Relaxed structures: Be17Hf2

In Be17Hf2, one Hf atom in 4 was replaced by Ti, Zr or Ta. All runs used one cell of 38 atoms, in which the atoms and the lattice relaxed.

Be17Hf2 (R-3m), relaxed in rVV10 (our DFT code):
{"group": "R-3m", "cell": {"a": 7.455, "c": 10.869}, "sites": [["Be", "6c", 0, 0, 0.0967], ["Be", "9d", 0, 0.5, 0.5], ["Be", "18f", 0, 0.2879, 0], ["Be", "18h", 0.0016, 0.5008, 0.1575], ["Hf", "6c", 0, 0, 0.338]]}

Be17Hf2 (R-3m), relaxed in HSE06 (our DFT code):
{"group": "R-3m", "cell": {"a": 7.462, "c": 10.886}, "sites": [["Be", "6c", 0, 0, 0.0969], ["Be", "9d", 0, 0.5, 0.5], ["Be", "18f", 0, 0.2884, 0], ["Be", "18h", 0.0023, 0.5011, 0.1578], ["Hf", "6c", 0, 0, 0.3374]]}

Ti substituting for Hf in Be17Hf2 (R-3m), 1 in 4, relaxed in r2SCAN (our DFT code):
{"group": "R3m", "cell": {"a": 7.438, "c": 21.699}, "sites": [["Be", "3a", 0, 0, 0.0498], ["Be", "3a", 0, 0, 0.4515], ["Be", "3a", 0, 0, 0.5485], ["Be", "3a", 0, 0, 0.9518], ["Be", "9b", 0.0005, 0.5002, 0.422], ["Be", "9b", 0.0024, 0.5012, 0.9212], ["Be", "9b", 0.1667, 0.3334, 0.0834], ["Be", "9b", 0.167, 0.334, 0.5831], ["Be", "9b", 0.1678, 0.3357, 0.4123], ["Be", "9b", 0.1692, 0.3384, 0.9112], ["Be", "18c", 0.0001, 0.2887, 0.9999], ["Be", "18c", 0.0425, 0.3736, 0.1667], ["Hf", "3a", 0, 0, 0.331], ["Hf", "3a", 0, 0, 0.669], ["Hf", "3a", 0, 0, 0.8312], ["Ti", "3a", 0, 0, 0.1681]]}

Ti substituting for Hf in Be17Hf2 (R-3m), 1 in 4, relaxed in PBEsol (GPAW):
{"group": "R3m", "cell": {"a": 7.438, "c": 21.701}, "sites": [["Be", "3a", 0, 0, 0.05], ["Be", "3a", 0, 0, 0.4514], ["Be", "3a", 0, 0, 0.5487], ["Be", "3a", 0, 0, 0.9517], ["Be", "9b", 0.0008, 0.5004, 0.4221], ["Be", "9b", 0.0026, 0.5013, 0.9213], ["Be", "9b", 0.1667, 0.3334, 0.0834], ["Be", "9b", 0.167, 0.3341, 0.5831], ["Be", "9b", 0.168, 0.336, 0.4122], ["Be", "9b", 0.1694, 0.3388, 0.9111], ["Be", "18c", 0.0001, 0.2894, 0.9999], ["Be", "18c", 0.0417, 0.3727, 0.1667], ["Hf", "3a", 0, 0, 0.3311], ["Hf", "3a", 0, 0, 0.669], ["Hf", "3a", 0, 0, 0.8312], ["Ti", "3a", 0, 0, 0.168]]}

Ti substituting for Hf in Be17Hf2 (R-3m), 1 in 4, relaxed in rVV10 (our DFT code):
{"group": "R3m", "cell": {"a": 7.423, "c": 21.648}, "sites": [["Be", "3a", 0, 0, 0.0481], ["Be", "3a", 0, 0, 0.4516], ["Be", "3a", 0, 0, 0.5483], ["Be", "3a", 0, 0, 0.9503], ["Be", "9b", 0.0003, 0.5002, 0.578], ["Be", "9b", 0.0007, 0.5003, 0.7503], ["Be", "9b", 0.0018, 0.5009, 0.921], ["Be", "9b", 0.0048, 0.5024, 0.4222], ["Be", "9b", 0.1667, 0.3334, 0.5833], ["Be", "9b", 0.1677, 0.3353, 0.4123], ["Be", "18c", 0.0024, 0.2925, 0.4999], ["Be", "18c", 0.0456, 0.3788, 0.6668], ["Hf", "3a", 0, 0, 0.169], ["Hf", "3a", 0, 0, 0.3309], ["Hf", "3a", 0, 0, 0.6691], ["Ti", "3a", 0, 0, 0.8318]]}

Ti substituting for Hf in Be17Hf2 (R-3m), 1 in 4, relaxed in r2SCAN+SOC (our DFT code):
{"group": "R3m", "cell": {"a": 7.436, "c": 21.693}, "sites": [["Be", "3a", 0, 0, 0.0482], ["Be", "3a", 0, 0, 0.4514], ["Be", "3a", 0, 0, 0.5485], ["Be", "3a", 0, 0, 0.9502], ["Be", "9b", 0.0001, 0.5001, 0.25], ["Be", "9b", 0.0007, 0.5003, 0.7502], ["Be", "9b", 0.0024, 0.5012, 0.9211], ["Be", "9b", 0.005, 0.5025, 0.4221], ["Be", "9b", 0.1669, 0.3339, 0.9114], ["Be", "9b", 0.1679, 0.3357, 0.4121], ["Be", "18c", 0.0022, 0.2931, 0.4999], ["Be", "18c", 0.0447, 0.3779, 0.6668], ["Hf", "3a", 0, 0, 0.1689], ["Hf", "3a", 0, 0, 0.331], ["Hf", "3a", 0, 0, 0.669], ["Ti", "3a", 0, 0, 0.8319]]}

Ti substituting for Hf in Be17Hf2 (R-3m), 1 in 4, relaxed in HSE06 (our DFT code):
{"group": "R3m", "cell": {"a": 7.428, "c": 21.678}, "sites": [["Be", "3a", 0, 0, 0.0481], ["Be", "3a", 0, 0, 0.4515], ["Be", "3a", 0, 0, 0.5484], ["Be", "3a", 0, 0, 0.9501], ["Be", "9b", 0.0006, 0.5003, 0.7503], ["Be", "9b", 0.0025, 0.5012, 0.9208], ["Be", "9b", 0.0053, 0.5027, 0.422], ["Be", "9b", 0.1668, 0.3336, 0.5832], ["Be", "9b", 0.1668, 0.3337, 0.9115], ["Be", "9b", 0.1681, 0.3362, 0.4125], ["Be", "18c", 0.0025, 0.2932, 0.4999], ["Be", "18c", 0.045, 0.3782, 0.6668], ["Hf", "3a", 0, 0, 0.1687], ["Hf", "3a", 0, 0, 0.3312], ["Hf", "3a", 0, 0, 0.6688], ["Ti", "3a", 0, 0, 0.8322]]}

Zr substituting for Hf in Be17Hf2 (R-3m), 1 in 4, relaxed in r2SCAN (our DFT code):
{"group": "R3m", "cell": {"a": 7.479, "c": 21.822}, "sites": [["Be", "3a", 0, 0, 0.0482], ["Be", "3a", 0, 0, 0.4515], ["Be", "3a", 0, 0, 0.5485], ["Be", "3a", 0, 0, 0.9514], ["Be", "9b", 0, 0.5, 0.25], ["Be", "9b", 0.0014, 0.5007, 0.9216], ["Be", "9b", 0.0027, 0.5013, 0.4211], ["Be", "9b", 0.167, 0.3341, 0.0832], ["Be", "9b", 0.1674, 0.3349, 0.9123], ["Be", "9b", 0.1677, 0.3354, 0.4119], ["Be", "18c", 0.0005, 0.2881, 0.5], ["Be", "18c", 0.0447, 0.378, 0.6667], ["Hf", "3a", 0, 0, 0.3312], ["Hf", "3a", 0, 0, 0.6689], ["Hf", "3a", 0, 0, 0.8312], ["Zr", "3a", 0, 0, 0.1689]]}

Zr substituting for Hf in Be17Hf2 (R-3m), 1 in 4, relaxed in PBEsol (GPAW):
{"group": "R3m", "cell": {"a": 7.476, "c": 21.811}, "sites": [["Be", "3a", 0, 0, 0.0487], ["Be", "3a", 0, 0, 0.4513], ["Be", "3a", 0, 0, 0.5486], ["Be", "3a", 0, 0, 0.9516], ["Be", "9b", 0.0006, 0.5003, 0.2501], ["Be", "9b", 0.0021, 0.5011, 0.4213], ["Be", "9b", 0.0024, 0.5012, 0.9215], ["Be", "9b", 0.1667, 0.3334, 0.0833], ["Be", "9b", 0.1676, 0.3352, 0.4116], ["Be", "9b", 0.1681, 0.3361, 0.912], ["Be", "18c", 0, 0.2895, 0], ["Be", "18c", 0.0447, 0.3777, 0.1667], ["Hf", "3a", 0, 0, 0.1688], ["Hf", "3a", 0, 0, 0.3311], ["Hf", "3a", 0, 0, 0.6688], ["Zr", "3a", 0, 0, 0.8312]]}

Zr substituting for Hf in Be17Hf2 (R-3m), 1 in 4, relaxed in rVV10 (our DFT code):
{"group": "R3m", "cell": {"a": 7.465, "c": 21.771}, "sites": [["Be", "3a", 0, 0, 0.0484], ["Be", "3a", 0, 0, 0.4516], ["Be", "3a", 0, 0, 0.5483], ["Be", "3a", 0, 0, 0.9519], ["Be", "9b", 0.0007, 0.5003, 0.2501], ["Be", "9b", 0.0011, 0.5005, 0.421], ["Be", "9b", 0.0015, 0.5008, 0.9213], ["Be", "9b", 0.1667, 0.3334, 0.0833], ["Be", "9b", 0.1671, 0.3342, 0.4118], ["Be", "9b", 0.1677, 0.3354, 0.9123], ["Be", "18c", 0, 0.2878, 0], ["Be", "18c", 0.0465, 0.3794, 0.1667], ["Hf", "3a", 0, 0, 0.169], ["Hf", "3a", 0, 0, 0.331], ["Hf", "3a", 0, 0, 0.6689], ["Zr", "3a", 0, 0, 0.8311]]}

Zr substituting for Hf in Be17Hf2 (R-3m), 1 in 4, relaxed in r2SCAN+SOC (our DFT code):
{"group": "R3m", "cell": {"a": 7.478, "c": 21.815}, "sites": [["Be", "3a", 0, 0, 0.0486], ["Be", "3a", 0, 0, 0.4514], ["Be", "3a", 0, 0, 0.5485], ["Be", "3a", 0, 0, 0.9518], ["Be", "9b", 0.0008, 0.5004, 0.2502], ["Be", "9b", 0.0015, 0.5008, 0.421], ["Be", "9b", 0.0021, 0.5011, 0.9214], ["Be", "9b", 0.1667, 0.3334, 0.0833], ["Be", "9b", 0.1674, 0.3347, 0.4117], ["Be", "9b", 0.168, 0.3361, 0.9123], ["Be", "18c", 0, 0.2888, 0], ["Be", "18c", 0.0457, 0.3785, 0.1667], ["Hf", "3a", 0, 0, 0.1688], ["Hf", "3a", 0, 0, 0.3311], ["Hf", "3a", 0, 0, 0.6688], ["Zr", "3a", 0, 0, 0.8311]]}

Zr substituting for Hf in Be17Hf2 (R-3m), 1 in 4, relaxed in HSE06 (our DFT code):
{"group": "R3m", "cell": {"a": 7.469, "c": 21.802}, "sites": [["Be", "3a", 0, 0, 0.0485], ["Be", "3a", 0, 0, 0.4515], ["Be", "3a", 0, 0, 0.5484], ["Be", "3a", 0, 0, 0.9518], ["Be", "9b", 0.0005, 0.5003, 0.2501], ["Be", "9b", 0.002, 0.501, 0.4209], ["Be", "9b", 0.0022, 0.5011, 0.9212], ["Be", "9b", 0.1667, 0.3333, 0.0833], ["Be", "9b", 0.1675, 0.335, 0.412], ["Be", "9b", 0.168, 0.3359, 0.9124], ["Be", "18c", 0, 0.2884, 0], ["Be", "18c", 0.0457, 0.3787, 0.1667], ["Hf", "3a", 0, 0, 0.1687], ["Hf", "3a", 0, 0, 0.3313], ["Hf", "3a", 0, 0, 0.6687], ["Zr", "3a", 0, 0, 0.8314]]}

Ta substituting for Hf in Be17Hf2 (R-3m), 1 in 4, relaxed in r2SCAN (our DFT code):
{"group": "R3m", "cell": {"a": 7.436, "c": 21.673}, "sites": [["Be", "3a", 0, 0, 0.048], ["Be", "3a", 0, 0, 0.4516], ["Be", "3a", 0, 0, 0.5485], ["Be", "3a", 0, 0, 0.9503], ["Be", "9b", 0.0006, 0.5003, 0.75], ["Be", "9b", 0.0024, 0.5012, 0.9213], ["Be", "9b", 0.0056, 0.5028, 0.4222], ["Be", "9b", 0.1668, 0.3336, 0.9111], ["Be", "9b", 0.1674, 0.3348, 0.5831], ["Be", "9b", 0.1688, 0.3375, 0.4124], ["Be", "18c", 0.0016, 0.2917, 0.4999], ["Be", "18c", 0.0444, 0.3775, 0.6668], ["Hf", "3a", 0, 0, 0.1688], ["Hf", "3a", 0, 0, 0.3308], ["Hf", "3a", 0, 0, 0.6697], ["Ta", "3a", 0, 0, 0.8312]]}

Ta substituting for Hf in Be17Hf2 (R-3m), 1 in 4, relaxed in PBEsol (GPAW):
{"group": "R3m", "cell": {"a": 7.438, "c": 21.677}, "sites": [["Be", "3a", 0, 0, 0.0498], ["Be", "3a", 0, 0, 0.4514], ["Be", "3a", 0, 0, 0.5486], ["Be", "3a", 0, 0, 0.9518], ["Be", "9b", 0.0006, 0.5003, 0.4223], ["Be", "9b", 0.0014, 0.5007, 0.7502], ["Be", "9b", 0.0044, 0.5022, 0.9211], ["Be", "9b", 0.167, 0.3339, 0.5833], ["Be", "9b", 0.168, 0.3361, 0.4119], ["Be", "9b", 0.1696, 0.3393, 0.911], ["Be", "18c", 0.0002, 0.2899, 0.9999], ["Be", "18c", 0.0425, 0.3742, 0.1667], ["Hf", "3a", 0, 0, 0.3303], ["Hf", "3a", 0, 0, 0.6692], ["Hf", "3a", 0, 0, 0.8312], ["Ta", "3a", 0, 0, 0.1688]]}

Ta substituting for Hf in Be17Hf2 (R-3m), 1 in 4, relaxed in rVV10 (our DFT code):
{"group": "R3m", "cell": {"a": 7.425, "c": 21.634}, "sites": [["Be", "3a", 0, 0, 0.0479], ["Be", "3a", 0, 0, 0.4517], ["Be", "3a", 0, 0, 0.5483], ["Be", "3a", 0, 0, 0.9506], ["Be", "9b", 0.0002, 0.5001, 0.5779], ["Be", "9b", 0.0006, 0.5003, 0.75], ["Be", "9b", 0.0018, 0.5009, 0.9213], ["Be", "9b", 0.0048, 0.5024, 0.4221], ["Be", "9b", 0.1674, 0.3348, 0.5831], ["Be", "9b", 0.1685, 0.3369, 0.4124], ["Be", "18c", 0.0014, 0.2905, 0.4999], ["Be", "18c", 0.0452, 0.3784, 0.6668], ["Hf", "3a", 0, 0, 0.1689], ["Hf", "3a", 0, 0, 0.3307], ["Hf", "3a", 0, 0, 0.6698], ["Ta", "3a", 0, 0, 0.831]]}

Ta substituting for Hf in Be17Hf2 (R-3m), 1 in 4, relaxed in r2SCAN+SOC (our DFT code):
{"group": "R3m", "cell": {"a": 7.434, "c": 21.665}, "sites": [["Be", "3a", 0, 0, 0.0481], ["Be", "3a", 0, 0, 0.4515], ["Be", "3a", 0, 0, 0.5485], ["Be", "3a", 0, 0, 0.9503], ["Be", "9b", 0.0006, 0.5003, 0.7501], ["Be", "9b", 0.0025, 0.5012, 0.9213], ["Be", "9b", 0.0056, 0.5028, 0.4222], ["Be", "9b", 0.1668, 0.3336, 0.9111], ["Be", "9b", 0.1674, 0.3348, 0.5831], ["Be", "9b", 0.1688, 0.3376, 0.4124], ["Be", "18c", 0.0016, 0.2918, 0.4999], ["Be", "18c", 0.0443, 0.3775, 0.6668], ["Hf", "3a", 0, 0, 0.1688], ["Hf", "3a", 0, 0, 0.3308], ["Hf", "3a", 0, 0, 0.6697], ["Ta", "3a", 0, 0, 0.8311]]}

Ta substituting for Hf in Be17Hf2 (R-3m), 1 in 4, relaxed in HSE06 (our DFT code):
{"group": "R3m", "cell": {"a": 7.428, "c": 21.655}, "sites": [["Be", "3a", 0, 0, 0.0497], ["Be", "3a", 0, 0, 0.4516], ["Be", "3a", 0, 0, 0.5484], ["Be", "3a", 0, 0, 0.952], ["Be", "9b", 0.0002, 0.5001, 0.4221], ["Be", "9b", 0.0018, 0.5009, 0.7503], ["Be", "9b", 0.0046, 0.5023, 0.9207], ["Be", "9b", 0.167, 0.334, 0.5833], ["Be", "9b", 0.168, 0.336, 0.4122], ["Be", "9b", 0.1697, 0.3394, 0.9113], ["Be", "18c", 0.0002, 0.289, 0.9999], ["Be", "18c", 0.0435, 0.3752, 0.1667], ["Hf", "3a", 0, 0, 0.3304], ["Hf", "3a", 0, 0, 0.669], ["Hf", "3a", 0, 0, 0.8314], ["Ta", "3a", 0, 0, 0.1687]]}
